NaCaFeF6 (P-31c)

The starting structure is that of LiCaCrF6 (P-31c), with Cr replaced by Fe, and Li replaced by Na.

Method
VASP relaxed the atoms and the lattice in PBE+U, with PBE PAW potentials (F, Na_pv, Ca_pv, Fe_pv), a 520 eV cutoff, Gaussian smearing of 0.05 eV, U = 5.3 eV on Fe d and 5×5×3 k-points along the computed cell's own vectors. r2SCAN was run once at that geometry, with no U, from the same starting spins. The spins are collinear and spin–orbit coupling is left out, so no moment has an orbital part. An atom's moment is the part within a sphere round it, so the atoms' moments needn't add up to the cell's. In a test, such moments on V to Ni lay typically 0.2 to 0.4 μB from measured ordered moments. In a test, a search of spin orders like the one below ended with antiparallel spins for three in four known antiferromagnets, and with parallel ones for seven in eight ferromagnets.

Computing times, on virtual CPUs of a shared server
Method | k-points | Work | Runs | Total CPU time
PBE+U (VASP) | 5×5×3 | 1 cell of 18 atoms, relaxed | 3 | 36 min
r2SCAN (VASP) | 5×5×3 | 1 cell of 18 atoms, fixed geometry | 1 | 46 min
A total includes any relaxation, mostly from another method's geometry, and further runs for band edges, spin states, other properties or references, whose cells and meshes can differ.

The PBE+U formation energy is against the pure elements, each relaxed by the same method but with no U on Fe. It includes the fitted corrections of Wang et al. (2021) that the Materials Project uses: −0.462 eV for each F and −2.256 eV for each Fe. In a test on known compounds, such values lay typically 0.05 eV per atom from measured enthalpies, and over 0.18 in one case of ten. It doesn't show whether the crystal is stable against other compounds.

Structure
The crystal is trigonal, P-31c (No. 163), with a = 5.516 Å, c = 9.642 Å. These and the sites are of the conventional cell, and the computed one has 18 atoms.

Element | Site | Position | Spin moment in PBE+U (μB) | Spin moment in r2SCAN (μB)
F | 12i | 0.3659, 0.0464, 0.1350 | 0.08 | 0.10
Na | 2c | 1/3, 2/3, 1/4 | 0.00 | 0.00
Ca | 2b | 0, 0, 0 | 0.02 | 0.02
Fe | 2d | 2/3, 1/3, 1/4 | 4.43 | 4.30

Results
Net spin moment of the 18-atom cell: PBE+U gives 10.00 μB, r2SCAN gives 10.00 μB
Formation energy: PBE+U gives −3.296 eV/atom
Volume: PBE+U gives 14.12 Å³ per atom

In PBE+U the state given has parallel spins, and a gap at the computed k-points. Its spins started with sizes of 5 μB on Fe. The crystal was first relaxed from a start with parallel spins, and one other pattern of signs was then tried at that geometry. The first state is the one given. The other had antiparallel spins that cancel, and lay within 1 meV per atom of Fe of it, above or below. So small a difference leaves the true order open. The relaxation kept the symmetry of the atoms and their starting spins. Any distortions of under 0.02 Å were then averaged out.